Relaxed structures: WGeSi

Biaxial strain was applied to WGeSi in the (010) plane. Positive strain is tensile. Indices refer to the conventional cell of the ordered crystal (Cmcm). On the tetragonal axes of the simpler crystal in which Si and Ge aren't told apart, (010) is of the type {001}. The atoms and the rest of the lattice relaxed, so that the only stress is the imposed one.

WGeSi (Cmcm), relaxed in r2SCAN (VASP):
{"group": "Cmcm", "cell": {"a": 4.627, "b": 7.987, "c": 4.624}, "sites": [["Ge", "4c", 0, 0.4143, 0.25], ["Si", "4c", 0, 0.0866, 0.25], ["W", "4c", 0, 0.2455, 0.75]]}

WGeSi (Cmcm), relaxed in LAK (VASP):
{"group": "Cmcm", "cell": {"a": 4.648, "b": 8.006, "c": 4.643}, "sites": [["Ge", "4c", 0, 0.4143, 0.25], ["Si", "4c", 0, 0.0869, 0.25], ["W", "4c", 0, 0.2454, 0.75]]}

WGeSi (Cmcm), -1% biaxial strain in the (010) plane, relaxed in r2SCAN (VASP):
{"group": "Cmcm", "cell": {"a": 4.581, "b": 8.02, "c": 4.578}, "sites": [["Ge", "4c", 0, 0.4145, 0.75], ["Si", "4c", 0, 0.0865, 0.75], ["W", "4c", 0, 0.2452, 0.25]]}

WGeSi (Cmcm), -1% biaxial strain in the (010) plane, relaxed in PBE (Quantum ESPRESSO):
{"group": "Cmcm", "cell": {"a": 4.604, "b": 8.101, "c": 4.598}, "sites": [["Ge", "4c", 0, 0.415, 0.75], ["Si", "4c", 0, 0.0865, 0.75], ["W", "4c", 0, 0.2445, 0.25]]}

WGeSi (Cmcm), -1% biaxial strain in the (010) plane, relaxed in PBEsol (VASP):
{"group": "Cmcm", "cell": {"a": 4.562, "b": 8.041, "c": 4.558}, "sites": [["Ge", "4c", 0, 0.4147, 0.75], ["Si", "4c", 0, 0.0861, 0.75], ["W", "4c", 0, 0.2449, 0.25]]}

WGeSi (Cmcm), -1% biaxial strain in the (010) plane, relaxed in LAK (VASP):
{"group": "Cmcm", "cell": {"a": 4.602, "b": 8.039, "c": 4.597}, "sites": [["Ge", "4c", 0, 0.4146, 0.75], ["Si", "4c", 0, 0.0868, 0.75], ["W", "4c", 0, 0.2451, 0.25]]}

WGeSi (Cmcm), +1% biaxial strain in the (010) plane, relaxed in r2SCAN (VASP):
{"group": "Cmcm", "cell": {"a": 4.673, "b": 7.957, "c": 4.67}, "sites": [["Ge", "4c", 0, 0.414, 0.25], ["Si", "4c", 0, 0.0866, 0.25], ["W", "4c", 0, 0.2458, 0.75]]}

WGeSi (Cmcm), +1% biaxial strain in the (010) plane, relaxed in PBE (Quantum ESPRESSO):
{"group": "Cmcm", "cell": {"a": 4.697, "b": 8.033, "c": 4.691}, "sites": [["Ge", "4c", 0, 0.4145, 0.25], ["Si", "4c", 0, 0.0866, 0.25], ["W", "4c", 0, 0.2451, 0.75]]}

WGeSi (Cmcm), +1% biaxial strain in the (010) plane, relaxed in PBEsol (VASP):
{"group": "Cmcm", "cell": {"a": 4.655, "b": 7.97, "c": 4.65}, "sites": [["Ge", "4c", 0, 0.4143, 0.25], ["Si", "4c", 0, 0.0862, 0.25], ["W", "4c", 0, 0.2456, 0.75]]}

WGeSi (Cmcm), +1% biaxial strain in the (010) plane, relaxed in LAK (VASP):
{"group": "Cmcm", "cell": {"a": 4.695, "b": 7.977, "c": 4.69}, "sites": [["Ge", "4c", 0, 0.4141, 0.25], ["Si", "4c", 0, 0.0868, 0.25], ["W", "4c", 0, 0.2456, 0.75]]}

WGeSi (Cmcm), +2% biaxial strain in the (010) plane, relaxed in r2SCAN (VASP):
{"group": "Cmcm", "cell": {"a": 4.719, "b": 7.93, "c": 4.716}, "sites": [["Ge", "4c", 0, 0.4137, 0.25], ["Si", "4c", 0, 0.0866, 0.25], ["W", "4c", 0, 0.246, 0.75]]}

WGeSi (Cmcm), +2% biaxial strain in the (010) plane, relaxed in PBE (Quantum ESPRESSO):
{"group": "Cmcm", "cell": {"a": 4.744, "b": 8.004, "c": 4.738}, "sites": [["Ge", "4c", 0, 0.4143, 0.25], ["Si", "4c", 0, 0.0866, 0.25], ["W", "4c", 0, 0.2454, 0.75]]}

WGeSi (Cmcm), +2% biaxial strain in the (010) plane, relaxed in PBEsol (VASP):
{"group": "Cmcm", "cell": {"a": 4.701, "b": 7.94, "c": 4.696}, "sites": [["Ge", "4c", 0, 0.4141, 0.25], ["Si", "4c", 0, 0.0861, 0.25], ["W", "4c", 0, 0.2458, 0.75]]}

WGeSi (Cmcm), +2% biaxial strain in the (010) plane, relaxed in LAK (VASP):
{"group": "Cmcm", "cell": {"a": 4.741, "b": 7.95, "c": 4.736}, "sites": [["Ge", "4c", 0, 0.4139, 0.25], ["Si", "4c", 0, 0.0868, 0.25], ["W", "4c", 0, 0.2457, 0.75]]}

WGeSi (Cmcm), +2% biaxial strain in the (010) plane, other dimensions held, relaxed in r2SCAN (VASP):
{"group": "Cmcm", "cell": {"a": 4.719, "b": 7.987, "c": 4.716}, "sites": [["Ge", "4c", 0, 0.4136, 0.25], ["Si", "4c", 0, 0.087, 0.25], ["W", "4c", 0, 0.2458, 0.75]]}

WGeSi (Cmcm), +2% biaxial strain in the (010) plane, other dimensions held, relaxed in PBE (Quantum ESPRESSO):
{"group": "Cmcm", "cell": {"a": 4.744, "b": 8.066, "c": 4.738}, "sites": [["Ge", "4c", 0, 0.4142, 0.25], ["Si", "4c", 0, 0.0869, 0.25], ["W", "4c", 0, 0.245, 0.75]]}

WGeSi (Cmcm), +2% biaxial strain in the (010) plane, other dimensions held, relaxed in PBEsol (VASP):
{"group": "Cmcm", "cell": {"a": 4.701, "b": 8.003, "c": 4.696}, "sites": [["Ge", "4c", 0, 0.414, 0.25], ["Si", "4c", 0, 0.0865, 0.25], ["W", "4c", 0, 0.2455, 0.75]]}

WGeSi (Cmcm), +2% biaxial strain in the (010) plane, other dimensions held, relaxed in LAK (VASP):
{"group": "Cmcm", "cell": {"a": 4.741, "b": 8.007, "c": 4.736}, "sites": [["Ge", "4c", 0, 0.4138, 0.25], ["Si", "4c", 0, 0.0872, 0.25], ["W", "4c", 0, 0.2455, 0.75]]}
